Relaxed structures: WMoIrCoCu4

Biaxial strain was applied to WMoIrCoCu4 in the (001) plane. Positive strain is tensile. Indices refer to the conventional cell of the ordered crystal (Amm2). The atoms and the rest of the lattice relaxed, so that the only stress is the imposed one.

WMoIrCoCu4 (Amm2), -1% biaxial strain in the (001) plane, relaxed in r2SCAN (VASP):
{"group": "Amm2", "cell": {"a": 4.223, "b": 5.16, "c": 9.425}, "sites": [["Co", "2b", 0.5, 0, 0.1748], ["Cu", "4d", 0, 0.2477, 0.0679], ["Cu", "4e", 0.5, 0.2439, 0.4348], ["Ir", "2a", 0, 0, 0.8271], ["Mo", "2a", 0, 0, 0.309], ["W", "2b", 0.5, 0, 0.6839]]}

WMoIrCoCu4 (Amm2), -1% biaxial strain in the (001) plane, relaxed in PBEsol (VASP):
{"group": "Amm2", "cell": {"a": 4.199, "b": 5.161, "c": 9.331}, "sites": [["Co", "2b", 0.5, 0, 0.1733], ["Cu", "4d", 0, 0.2489, 0.0693], ["Cu", "4e", 0.5, 0.2431, 0.4331], ["Ir", "2a", 0, 0, 0.829], ["Mo", "2a", 0, 0, 0.3098], ["W", "2b", 0.5, 0, 0.6832]]}

WMoIrCoCu4 (Amm2), -0.5% biaxial strain in the (001) plane, relaxed in r2SCAN (VASP):
{"group": "Amm2", "cell": {"a": 4.245, "b": 5.186, "c": 9.359}, "sites": [["Co", "2b", 0.5, 0, 0.1752], ["Cu", "4d", 0, 0.2478, 0.0683], ["Cu", "4e", 0.5, 0.2439, 0.434], ["Ir", "2a", 0, 0, 0.8267], ["Mo", "2a", 0, 0, 0.31], ["W", "2b", 0.5, 0, 0.6835]]}

WMoIrCoCu4 (Amm2), -0.5% biaxial strain in the (001) plane, relaxed in PBEsol (VASP):
{"group": "Amm2", "cell": {"a": 4.22, "b": 5.187, "c": 9.269}, "sites": [["Co", "2b", 0.5, 0, 0.174], ["Cu", "4d", 0, 0.2487, 0.0697], ["Cu", "4e", 0.5, 0.2431, 0.4323], ["Ir", "2a", 0, 0, 0.8283], ["Mo", "2a", 0, 0, 0.3109], ["W", "2b", 0.5, 0, 0.6826]]}

WMoIrCoCu4 (Amm2), +0.5% biaxial strain in the (001) plane, relaxed in r2SCAN (VASP):
{"group": "Amm2", "cell": {"a": 4.287, "b": 5.238, "c": 9.243}, "sites": [["Co", "2b", 0.5, 0, 0.176], ["Cu", "4d", 0, 0.2476, 0.0691], ["Cu", "4e", 0.5, 0.2438, 0.4327], ["Ir", "2a", 0, 0, 0.8258], ["Mo", "2a", 0, 0, 0.3119], ["W", "2b", 0.5, 0, 0.6826]]}

WMoIrCoCu4 (Amm2), +0.5% biaxial strain in the (001) plane, relaxed in PBEsol (VASP):
{"group": "Amm2", "cell": {"a": 4.262, "b": 5.239, "c": 9.157}, "sites": [["Co", "2b", 0.5, 0, 0.1749], ["Cu", "4d", 0, 0.2485, 0.0706], ["Cu", "4e", 0.5, 0.2429, 0.431], ["Ir", "2a", 0, 0, 0.8275], ["Mo", "2a", 0, 0, 0.3129], ["W", "2b", 0.5, 0, 0.6816]]}

WMoIrCoCu4 (Amm2), +1% biaxial strain in the (001) plane, relaxed in r2SCAN (VASP):
{"group": "Amm2", "cell": {"a": 4.309, "b": 5.264, "c": 9.192}, "sites": [["Co", "2b", 0.5, 0, 0.1763], ["Cu", "4d", 0, 0.2475, 0.0694], ["Cu", "4e", 0.5, 0.2436, 0.4322], ["Ir", "2a", 0, 0, 0.8255], ["Mo", "2a", 0, 0, 0.3126], ["W", "2b", 0.5, 0, 0.6824]]}

WMoIrCoCu4 (Amm2), +1% biaxial strain in the (001) plane, relaxed in PBEsol (VASP):
{"group": "Amm2", "cell": {"a": 4.283, "b": 5.265, "c": 9.106}, "sites": [["Co", "2b", 0.5, 0, 0.1752], ["Cu", "4d", 0, 0.2484, 0.071], ["Cu", "4e", 0.5, 0.2427, 0.4304], ["Ir", "2a", 0, 0, 0.8271], ["Mo", "2a", 0, 0, 0.3136], ["W", "2b", 0.5, 0, 0.6813]]}

WMoIrCoCu4 (Amm2), +1% biaxial strain in the (001) plane, other dimensions held, relaxed in r2SCAN (VASP):
{"group": "Amm2", "cell": {"a": 4.309, "b": 5.264, "c": 9.3}, "sites": [["Co", "2b", 0.5, 0, 0.1768], ["Cu", "4d", 0, 0.2474, 0.0687], ["Cu", "4e", 0.5, 0.2436, 0.4331], ["Ir", "2a", 0, 0, 0.825], ["Mo", "2a", 0, 0, 0.3113], ["W", "2b", 0.5, 0, 0.6834]]}

WMoIrCoCu4 (Amm2), +1% biaxial strain in the (001) plane, other dimensions held, relaxed in PBEsol (VASP):
{"group": "Amm2", "cell": {"a": 4.283, "b": 5.265, "c": 9.211}, "sites": [["Co", "2b", 0.5, 0, 0.1755], ["Cu", "4d", 0, 0.2487, 0.0702], ["Cu", "4e", 0.5, 0.2426, 0.4313], ["Ir", "2a", 0, 0, 0.8269], ["Mo", "2a", 0, 0, 0.3121], ["W", "2b", 0.5, 0, 0.6825]]}
